Relaxed structures: GeSe

In a sheet of GeSe, one Se atom in 18 was replaced by S, Sb or Te. All runs used one cell of 36 atoms, in which the atoms and the in-plane lattice relaxed.

S substituting for Se in a sheet of GeSe, 1 in 18, relaxed in PBE (GPAW):
36
Lattice="11.8806 0 0 0 12.792 0 0 0 15.7833" pbc="T T F"
Se 0.997 2.06 6.599
Se 4.943 2.06 6.599
Se 8.91 2.057 6.59
Ge 2.97 3.843 6.638
Se 0.991 6.332 6.563
Se 4.949 6.332 6.563
Se 8.91 6.317 6.586
Se 0.983 10.587 6.595
Se 4.957 10.587 6.595
Se 8.91 10.595 6.62
Ge 6.926 3.827 6.685
Ge 10.895 3.827 6.685
Ge 2.97 8.105 6.674
Ge 6.931 8.092 6.691
Ge 10.89 8.092 6.691
Ge 2.97 12.359 6.701
Ge 6.933 12.363 6.703
Ge 10.887 12.363 6.703
S 2.97 4.253 9.007
Ge 0.988 1.703 9.12
Ge 4.952 1.703 9.12
Ge 8.91 1.721 9.109
Ge 1.072 5.911 9.071
Ge 4.868 5.911 9.071
Ge 8.91 5.956 9.1
Ge 0.989 10.22 9.109
Ge 4.951 10.22 9.109
Ge 8.91 10.197 9.135
Se 6.91 4.186 9.199
Se 10.911 4.186 9.199
Se 2.97 8.448 9.198
Se 6.928 8.436 9.209
Se 10.893 8.436 9.209
Se 2.97 12.71 9.214
Se 6.921 12.739 9.219
Se 10.9 12.739 9.219

Sb substituting for Se in a sheet of GeSe, 1 in 18, spin-polarized, relaxed in PBE (GPAW):
36
Lattice="11.8661 0 0 0 12.7231 0 0 0 15.7833" pbc="T T F"
Se 0.994 2.067 6.52
Se 4.939 2.067 6.52
Se 0.991 10.523 6.548
Se 4.942 10.523 6.548
Se 8.9 10.529 6.528
Se 8.9 2.03 6.563
Se 0.997 6.252 6.575
Se 4.936 6.252 6.575
Se 8.9 6.29 6.557
Ge 2.967 12.293 6.646
Ge 6.927 3.82 6.673
Ge 10.872 3.82 6.673
Ge 2.967 8.028 6.693
Ge 6.906 8.06 6.684
Ge 10.893 8.06 6.684
Ge 6.916 12.317 6.691
Ge 10.883 12.317 6.691
Ge 2.967 3.844 6.918
Ge 1.053 1.76 9.018
Ge 4.88 1.76 9.018
Ge 8.9 10.233 9.045
Ge 8.9 1.64 9.083
Ge 0.941 5.909 9.103
Ge 4.992 5.909 9.103
Ge 8.9 5.945 9.071
Ge 0.987 10.172 9.071
Ge 4.946 10.172 9.071
Se 6.945 4.162 9.197
Se 10.854 4.162 9.197
Se 2.967 8.397 9.199
Se 6.916 8.415 9.193
Se 10.883 8.415 9.193
Se 6.932 12.607 9.204
Se 10.867 12.607 9.204
Se 2.967 12.665 9.158
Sb 2.967 4.051 9.685

Te substituting for Se in a sheet of GeSe, 1 in 18, relaxed in PBE (GPAW):
36
Lattice="11.9577 0 0 0 12.8241 0 0 0 15.7833" pbc="T T F"
Se 8.968 10.609 6.522
Se 0.996 2.078 6.573
Se 4.983 2.078 6.573
Se 8.968 2.071 6.576
Se 0.995 6.325 6.621
Se 4.983 6.325 6.621
Se 8.968 6.344 6.586
Se 1.006 10.614 6.564
Se 4.973 10.614 6.564
Ge 6.972 12.375 6.649
Ge 10.964 12.375 6.649
Ge 6.981 3.84 6.684
Ge 10.956 3.84 6.684
Ge 2.989 8.088 6.696
Ge 6.976 8.107 6.67
Ge 10.96 8.107 6.67
Ge 2.989 12.377 6.653
Ge 2.989 3.825 6.758
Ge 8.968 10.296 9.043
Ge 0.996 1.676 9.075
Ge 4.983 1.676 9.075
Ge 8.968 1.661 9.085
Ge 0.886 6.041 9.141
Ge 5.093 6.041 9.141
Ge 8.968 5.972 9.104
Ge 0.996 10.252 9.082
Ge 4.983 10.252 9.082
Se 7.001 4.205 9.203
Se 10.936 4.205 9.203
Se 2.989 8.486 9.199
Se 6.985 8.512 9.178
Se 10.951 8.512 9.178
Se 6.995 12.716 9.166
Se 10.942 12.716 9.166
Se 2.989 12.756 9.173
Te 2.989 4.151 9.492
